Relaxed structures: TiFeNiAl

One point defect at a time was put into TiFeNiAl: Ti vacancy; Fe vacancy. The perfect cell has 32 atoms. Its lattice was held, and the atoms relaxed.

TiFeNiAl (F-43m), spin-polarized, relaxed in r2SCAN:
{"group": "F-43m", "cell": {"a": 5.838}, "sites": [["Al", "4b", 0, 0, 0.5], ["Fe", "4d", 0.25, 0.25, 0.75], ["Ni", "4c", 0.25, 0.25, 0.25], ["Ti", "4a", 0, 0, 0]]}

A neutral Ti vacancy in TiFeNiAl (F-43m), 32-atom cell, spin-polarized, relaxed in r2SCAN:
{"group": "F-43m", "cell": {"a": 11.676}, "sites": [["Al", "4c", 0.25, 0.25, 0.25], ["Al", "4d", 0.25, 0.25, 0.75], ["Al", "24f", 0, 0, 0.2527], ["Fe", "16e", 0.1146, 0.1146, 0.1146], ["Fe", "16e", 0.1248, 0.1248, 0.6248], ["Ni", "16e", 0.1241, 0.1241, 0.3759], ["Ni", "16e", 0.1273, 0.1273, 0.8727], ["Ti", "4b", 0, 0, 0.5], ["Ti", "24g", 0.0018, 0.25, 0.75]]}

A neutral Ti vacancy in TiFeNiAl (F-43m), 32-atom cell, spin-polarized, relaxed in PBEsol:
{"group": "F-43m", "cell": {"a": 11.574}, "sites": [["Al", "4c", 0.25, 0.25, 0.25], ["Al", "4d", 0.25, 0.25, 0.75], ["Al", "24f", 0, 0, 0.2471], ["Fe", "16e", 0.1237, 0.1237, 0.1237], ["Fe", "16e", 0.124, 0.124, 0.624], ["Ni", "16e", 0.1241, 0.1241, 0.3759], ["Ni", "16e", 0.1242, 0.1242, 0.8758], ["Ti", "4b", 0, 0, 0.5], ["Ti", "24g", 0, 0.25, 0.25]]}

A neutral Fe vacancy in TiFeNiAl (F-43m), 32-atom cell, spin-polarized, relaxed in r2SCAN (doubtful):
{"group": "F-43m", "cell": {"a": 11.676}, "sites": [["Al", "16e", 0.1247, 0.1247, 0.8753], ["Al", "16e", 0.1247, 0.1247, 0.3753], ["Fe", "4c", 0.25, 0.25, 0.25], ["Fe", "24f", 0, 0, 0.251], ["Ni", "4a", 0, 0, 0], ["Ni", "4b", 0, 0, 0.5], ["Ni", "24g", 0.0028, 0.25, 0.25], ["Ti", "16e", 0.1254, 0.1254, 0.1254], ["Ti", "16e", 0.1277, 0.1277, 0.6277]]}

A neutral Fe vacancy in TiFeNiAl (F-43m), 32-atom cell, spin-polarized, relaxed in PBEsol:
{"group": "F-43m", "cell": {"a": 11.574}, "sites": [["Al", "16e", 0.1249, 0.1249, 0.3751], ["Al", "16e", 0.1259, 0.1259, 0.8741], ["Fe", "4c", 0.25, 0.25, 0.25], ["Fe", "24f", 0, 0, 0.2506], ["Ni", "4a", 0, 0, 0], ["Ni", "4b", 0, 0, 0.5], ["Ni", "24g", 0.0032, 0.25, 0.25], ["Ti", "16e", 0.1252, 0.1252, 0.1252], ["Ti", "16e", 0.1265, 0.1265, 0.6265]]}
